Relaxed structures: Si3Ge3N8

One point defect at a time was put into Si3Ge3N8: N vacancy (next to 2 Ge and 1 Si); Ge-on-Si antisite. The perfect cell has 28 atoms. Its lattice was held, and the atoms relaxed.

A neutral N vacancy (next to 2 Ge and 1 Si) in Si3Ge3N8 (R3), 28-atom cell, spin-polarized, relaxed in PBEsol (VASP):
27
Lattice="-3.8369 2.7059 -4.6867 3.8369 5.4117 0 3.8369 -2.7059 -4.6867" pbc="T T T"
Ge -0.486 1.358 -8.19
N 1.141 1.483 -7.333
N 3.056 3.714 -7.014
N 1.931 6.488 -6.999
N 2.029 -1.168 -6.752
N -0.01 4.264 -6.732
Ge 1.431 3.06 -6.438
Si 4.349 4.021 -5.877
Si -1.466 4.04 -5.746
Si 4.274 1.02 -5.254
Si 2.383 6.414 -5.298
N 0.035 0.11 -5.132
N -1.275 2.666 -4.659
N 1.583 2.711 -4.662
N 4.449 2.692 -4.68
N 7.32 2.719 -4.709
N 1.118 5.589 -4.456
N 2.993 0.201 -4.414
Ge 1.314 0.98 -4.071
Ge -0.485 6.425 -4.142
Ge 1.476 4.084 -3.466
Si -1.441 3.009 -2.913
Si 4.279 3.041 -2.941
N 3.095 4.245 -2.61
N 0.093 3.631 -2.29
Ge -0.226 0.476 -1.823
N 1.948 2.848 -0.319

A neutral Ge-on-Si antisite in Si3Ge3N8 (R3), 28-atom cell, relaxed in PBEsol (VASP):
28
Lattice="-3.8369 2.7059 -4.6867 3.8369 5.4117 0 3.8369 -2.7059 -4.6867" pbc="T T T"
Ge 3.333 3.703 -8.787
Ge -0.462 1.343 -8.203
Si 2.389 0.345 -7.599
N 1.118 1.48 -7.286
N 1.954 6.432 -7.076
N 3.037 3.772 -6.979
N 1.979 -1.153 -6.775
N 0.048 4.278 -6.768
Ge 1.427 3.079 -6.439
Si 4.33 4.041 -5.854
Ge -1.442 1.035 -5.281
Si 4.313 1.028 -5.279
N 0.119 0.086 -4.977
N 1.584 2.691 -4.678
N 4.465 2.695 -4.704
N 7.363 2.693 -4.703
N -1.277 2.795 -4.654
N 3.068 0.176 -4.447
N 1.063 5.543 -4.42
Ge 1.469 0.979 -4.104
Ge 1.42 4.031 -3.471
Si 4.299 3.031 -2.968
N 3.038 4.172 -2.627
N 1.143 1.057 -2.301
N 0.043 3.716 -2.282
Ge -0.469 0.355 -1.784
Si 2.4 1.388 -1.154
N 1.962 2.857 -0.315
